ZrSnN2Cl2 (C2/m)

The starting structure is that of ZrNCl (R-3m), with 1/2 of the Zr replaced by Sn in one ordered arrangement.

How was it computed?
The geometry is from PBE+D3(BJ) (GPAW, 850 eV cutoff) under symmetry constraints. Single-point runs followed with the hybrid HSE06@PBE (GPAW). Values from the machine-learned potential PET-OMat-S+D3(BJ) follow a separate relaxation.

Computing times, on virtual CPUs of a shared server
Method | k-points | One run
PBE+D3(BJ) (GPAW) | 7×4×7 | 7.1 min on 8 CPUs
LAK (VASP) | 7×4×7 | not given
HSE06@PBE (GPAW) | 4×2×4 | 19 min on 6 CPUs
PET-OMat-S+D3(BJ) | n/a | under 1 s on 1 CPU
One run is the wall time to compute the 12-atom cell from scratch, at fixed geometry with those k-points, plus any analysis of its bands, orbitals and charges, which differs between methods.

The HSE06@PBE k-mesh misses a band edge, which was reached by a step of 0.24 eV along the PBE+D3(BJ) bands. In PBE+D3(BJ), the conduction edge lies off the points of symmetry and was only roughly located, which at times puts the electron mass 10% or more off.

Where are the atoms?
data_ZrSnN2Cl2
_symmetry_space_group_name_H-M 'C2/m'
_symmetry_Int_Tables_number 12
_cell_length_a 18.911
_cell_length_b 3.503
_cell_length_c 6.338
_cell_angle_alpha 90
_cell_angle_beta 95.22
_cell_angle_gamma 90
loop_
_atom_site_label
_atom_site_fract_x
_atom_site_fract_y
_atom_site_fract_z
N1 0.3009 0 0.0995
N2 0.2054 0 0.3932
Cl1 0.5784 0 0.2017
Cl2 0.08 0 0.6707
Zr1 0.3236 0 0.4426
Sn1 0.1783 0 0.0643

What is known of its stability?
At 0 K, PET-OMat-S+D3(BJ) finds no imaginary vibration in a supercell of 48 atoms.

What does the calculation predict?
Property | Method and value
Band gap (eV) | PBE+D3(BJ) gives 1.31, HSE06@PBE gives 2.52
Formation energy (eV/atom) | PBE+D3(BJ) gives −1.093, PET-OMat-S+D3(BJ) gives −1.200
Volume per atom (Å³) | PBE+D3(BJ) gives 17.42, PET-OMat-S+D3(BJ) gives 17.46
Bulk modulus (GPa) | PET-OMat-S+D3(BJ) gives 48
Harmonic-mean electron mass (m_e) | PBE+D3(BJ) gives 0.674

In PBE+D3(BJ) the gap is indirect; the valence edge is mainly N p and Cl p; the conduction edge is mainly Zr d and Sn s.